Relaxed structures: YRhF6

In YRhF6, one Rh atom in 4 was replaced by Mn, Pt or Pb. All runs used one cell of 32 atoms, in which the atoms and the lattice relaxed.

YRhF6 (R-3), relaxed in r2SCAN:
{"group": "R-3", "cell": {"a": 5.273, "c": 14.601}, "sites": [["F", "18f", 0.0191, 0.7071, 0.5797], ["Rh", "3b", 0, 0, 0.5], ["Y", "3a", 0, 0, 0]]}

YRhF6 (R-3), relaxed in HSE06 (doubtful: it relaxed to a cell whose proportions differ from the given one's by over 8%):
{"group": "R-3", "cell": {"a": 5.688, "c": 14.309}, "sites": [["F", "18f", 0.0176, 0.5777, 0.2461], ["Rh", "3b", 0, 0, 0.5], ["Y", "3a", 0, 0, 0]]}

Mn substituting for Rh in YRhF6 (R-3), 1 in 4, spin-polarized, relaxed in r2SCAN:
32
Lattice="-5.2798 -3.0636 4.8624 -5.2991 3.1007 -4.861 0.0224 -6.0978 -4.8158" pbc="T T T"
F -4.211 -4.664 -6.08
F -7.176 -3.112 -6.1
F -4.395 -1.286 -6.122
F -3.502 -6.32 -3.583
F -0.717 -4.483 -3.565
F -8.974 -2.935 -3.579
F -6.202 -1.682 -3.586
F -3.372 0.131 -3.598
F -6.346 1.666 -3.603
F -8.797 -6.27 -3.54
F -5.87 -4.398 -3.503
F -3.719 -2.865 -3.537
Mn -5.278 -3.031 -2.415
F -6.837 -3.196 -1.293
F -1.583 -3.126 -1.251
F -4.687 -1.663 -1.326
F -9.839 -1.578 -1.265
F -1.76 0.209 -1.29
F -4.211 -7.727 -1.227
F -7.184 -6.192 -1.231
F -4.354 -4.379 -1.244
F -7.054 0.259 -1.246
Y -7.918 -4.562 0.016
Y -2.629 -4.581 0.016
Y -5.289 0.018 -0.007
F -6.162 -4.775 1.293
F -3.381 -2.949 1.27
F -6.345 -1.397 1.25
Rh -5.269 -6.113 2.447
Rh -7.929 -1.513 2.424
Rh -2.64 -1.532 2.424
Y -5.28 -3.064 4.855

Mn substituting for Rh in YRhF6 (R-3), 1 in 4, spin-polarized, relaxed in PBEsol:
32
Lattice="-5.523 -3.1994 4.7534 -5.5494 3.2209 -4.7696 0.0055 -6.3904 -4.7414" pbc="T T T"
F -4.347 -5.085 -6.007
F -7.742 -3.254 -6.027
F -4.487 -1.185 -6.013
F -3.3 0.119 -3.554
F -6.738 1.894 -3.551
F -9.337 -6.755 -3.513
F -3.796 -6.794 -3.54
F -5.961 -4.651 -3.501
F -0.548 -4.716 -3.499
F -9.499 -2.912 -3.543
F -4.029 -2.809 -3.469
F -6.619 -1.971 -3.525
Mn -5.534 -3.185 -2.386
F -7.038 -3.56 -1.303
F -10.519 -1.653 -1.274
F -5.106 -1.718 -1.271
F -1.73 0.386 -1.26
F -4.329 -8.263 -1.221
F -7.767 -6.488 -1.218
F -4.448 -4.399 -1.248
F -1.568 -3.457 -1.23
F -7.271 0.425 -1.233
Y -8.295 -4.784 -0.01
Y -2.759 -4.795 -0.001
Y -5.536 0.011 -0.016
F -6.581 -5.185 1.24
F -6.72 -1.284 1.235
F -3.325 -3.116 1.254
Rh -5.52 -6.395 2.375
Rh -8.298 -1.589 2.361
Rh -2.762 -1.6 2.369
Y -5.523 -3.2 4.746

Mn substituting for Rh in YRhF6 (R-3), 1 in 4, spin-polarized, relaxed in HSE06 (doubtful: it relaxed to a cell whose proportions differ from the given one's by over 8%):
32
Lattice="-5.672 -3.289 4.7543 -5.716 3.3206 -4.7834 0.0055 -6.5644 -4.7402" pbc="T T T"
F -8.11 -3.319 -6.063
F -4.391 -5.396 -6.031
F -4.526 -1.05 -6.021
F -9.854 -2.859 -3.565
F -3.202 0.126 -3.567
F -7.028 2.085 -3.587
F -9.697 -7.087 -3.512
F -4.004 -7.125 -3.529
F -0.408 -4.865 -3.47
F -5.967 -4.747 -3.519
F -4.235 -2.735 -3.453
F -6.9 -2.116 -3.541
Mn -5.691 -3.267 -2.392
F -7.148 -3.798 -1.331
F -5.416 -1.786 -1.265
F -10.975 -1.668 -1.314
F -7.378 0.592 -1.256
F -1.686 0.554 -1.272
F -4.355 -8.619 -1.197
F -8.18 -6.66 -1.217
F -4.482 -4.417 -1.243
F -1.528 -3.674 -1.219
Y -8.527 -4.911 -0.015
Y -2.833 -4.927 0
Y -5.694 0.016 -0.022
F -6.856 -5.483 1.237
F -6.992 -1.137 1.247
F -3.272 -3.214 1.279
Rh -5.669 -6.571 2.377
Rh -8.53 -1.629 2.355
Rh -2.836 -1.645 2.37
Y -5.672 -3.289 4.747

Pt substituting for Rh in YRhF6 (R-3), 1 in 4, spin-polarized, relaxed in r2SCAN:
32
Lattice="-5.29 -3.0594 4.8608 -5.2761 2.9344 -4.9323 -0.1019 -6.0814 -4.9563" pbc="T T T"
Rh -2.753 -4.61 -7.411
F -7.329 -3.222 -6.3
F -4.346 -4.677 -6.244
F -4.456 -1.409 -6.211
Y -5.398 -6.139 -4.981
Y -0.115 -6.077 -4.945
Y -2.702 -1.569 -4.933
F -6.308 -4.56 -3.857
F -8.927 -6.368 -3.742
F -0.783 -4.446 -3.653
F -9.028 -3.041 -3.688
F -3.745 -3.044 -3.671
F -6.179 -1.762 -3.706
F -6.354 1.512 -3.673
F -3.677 -6.245 -3.618
F -3.37 0.037 -3.624
Rh -2.76 -7.607 -2.515
Pt -5.347 -3.099 -2.503
Rh -0.064 -3.036 -2.467
F -7.324 -6.234 -1.382
F -9.911 -1.752 -1.353
F -7.017 0.048 -1.388
F -4.339 -7.71 -1.333
F -4.515 -4.436 -1.3
F -6.949 -3.153 -1.335
F -1.665 -3.156 -1.318
F -1.767 0.171 -1.263
F -4.386 -1.637 -1.149
Y -2.709 -4.566 -0.037
F -6.238 -4.788 1.205
F -6.348 -1.52 1.238
F -3.365 -2.976 1.294

Pt substituting for Rh in YRhF6 (R-3), 1 in 4, spin-polarized, relaxed in PBEsol:
32
Lattice="-5.4878 -3.2079 4.7639 -5.4875 3.1052 -4.8315 -0.0888 -6.3571 -4.8268" pbc="T T T"
Rh -2.846 -4.8 -7.232
F -4.418 -5.016 -6.067
F -7.774 -3.353 -6.11
F -4.534 -1.275 -6.056
Y -5.59 -6.404 -4.85
Y -0.102 -6.352 -4.816
Y -2.801 -1.621 -4.818
F -6.398 -4.801 -3.71
F -9.349 -6.803 -3.641
F -9.442 -2.989 -3.589
F -3.954 -3.022 -3.598
F -6.514 -1.959 -3.609
F -6.684 1.789 -3.596
F -3.897 -6.672 -3.493
F -0.615 -4.67 -3.548
F -3.321 0.04 -3.537
Rh -2.846 -7.956 -2.434
Pt -5.545 -3.225 -2.437
Rh -0.058 -3.174 -2.403
F -7.193 0.221 -1.38
F -4.407 -8.24 -1.277
F -7.77 -6.49 -1.336
F -4.577 -4.492 -1.264
F -1.649 -3.462 -1.284
F -7.136 -3.428 -1.275
F -10.475 -1.78 -1.325
F -4.693 -1.65 -1.163
F -1.742 0.353 -1.232
Y -2.802 -4.778 -0.021
F -6.556 -5.175 1.183
F -3.316 -3.098 1.237
F -6.673 -1.435 1.194

Pt substituting for Rh in YRhF6 (R-3), 1 in 4, spin-polarized, relaxed in HSE06 (doubtful: it relaxed to a cell whose proportions differ from the given one's by over 8%):
32
Lattice="-5.6537 -3.305 4.764 -5.6552 3.2254 -4.817 -0.0695 -6.5658 -4.8124" pbc="T T T"
Rh -2.911 -4.948 -7.21
F -4.451 -5.293 -6.036
F -8.15 -3.462 -6.05
F -4.576 -1.149 -6.033
Y -5.738 -6.601 -4.828
Y -0.083 -6.561 -4.802
Y -2.876 -1.665 -4.804
F -6.429 -4.966 -3.663
F -9.695 -7.162 -3.623
F -4.156 -2.981 -3.602
F -6.798 -2.129 -3.553
F -6.962 2.032 -3.56
F -4.069 -7.013 -3.464
F -0.428 -4.83 -3.535
F -9.791 -2.903 -3.547
F -3.259 0.027 -3.497
Rh -2.91 -8.213 -2.42
Pt -5.703 -3.318 -2.422
Rh -0.048 -3.278 -2.395
F -7.337 0.377 -1.38
F -4.444 -8.667 -1.284
F -8.147 -6.662 -1.347
F -4.607 -4.506 -1.291
F -1.615 -3.733 -1.297
F -10.978 -1.806 -1.309
F -7.25 -3.655 -1.242
F -4.977 -1.669 -1.181
F -1.71 0.527 -1.221
Y -2.875 -4.93 -0.013
F -6.829 -5.486 1.189
F -3.256 -3.174 1.206
F -6.955 -1.342 1.192

Pb substituting for Rh in YRhF6 (R-3), 1 in 4, spin-polarized, relaxed in r2SCAN:
{"group": "R-3", "cell": {"a": 10.625, "c": 15.021}, "sites": [["F", "18f", 0.0003, 0.3123, 0.7613], ["F", "18f", 0.0076, 0.1678, 0.5914], ["F", "18f", 0.0108, 0.8178, 0.7536], ["F", "18f", 0.0317, 0.1787, 0.9147], ["Pb", "3b", 0, 0, 0.5], ["Rh", "9d", 0, 0.5, 0.5], ["Y", "3a", 0, 0, 0], ["Y", "9e", 0, 0.5, 0]]}

Pb substituting for Rh in YRhF6 (R-3), 1 in 4, spin-polarized, relaxed in PBEsol:
{"group": "R-3", "cell": {"a": 10.997, "c": 14.875}, "sites": [["F", "18f", 0.0001, 0.8336, 0.4033], ["F", "18f", 0.0029, 0.705, 0.2334], ["F", "18f", 0.0146, 0.8058, 0.7522], ["F", "18f", 0.0535, 0.1783, 0.9151], ["Pb", "3b", 0, 0, 0.5], ["Rh", "9d", 0, 0.5, 0.5], ["Y", "3a", 0, 0, 0], ["Y", "9e", 0, 0.5, 0]]}

Pb substituting for Rh in YRhF6 (R-3), 1 in 4, spin-polarized, relaxed in HSE06 (doubtful: it relaxed to a cell whose proportions differ from the given one's by over 8%):
{"group": "R-3", "cell": {"a": 11.472, "c": 14.533}, "sites": [["F", "18f", 0.0036, 0.7227, 0.234], ["F", "18f", 0.0172, 0.7885, 0.7465], ["F", "18f", 0.021, 0.8563, 0.4115], ["F", "18f", 0.0728, 0.1761, 0.9138], ["Pb", "3b", 0, 0, 0.5], ["Rh", "9d", 0, 0.5, 0.5], ["Y", "3a", 0, 0, 0], ["Y", "9e", 0, 0.5, 0]]}
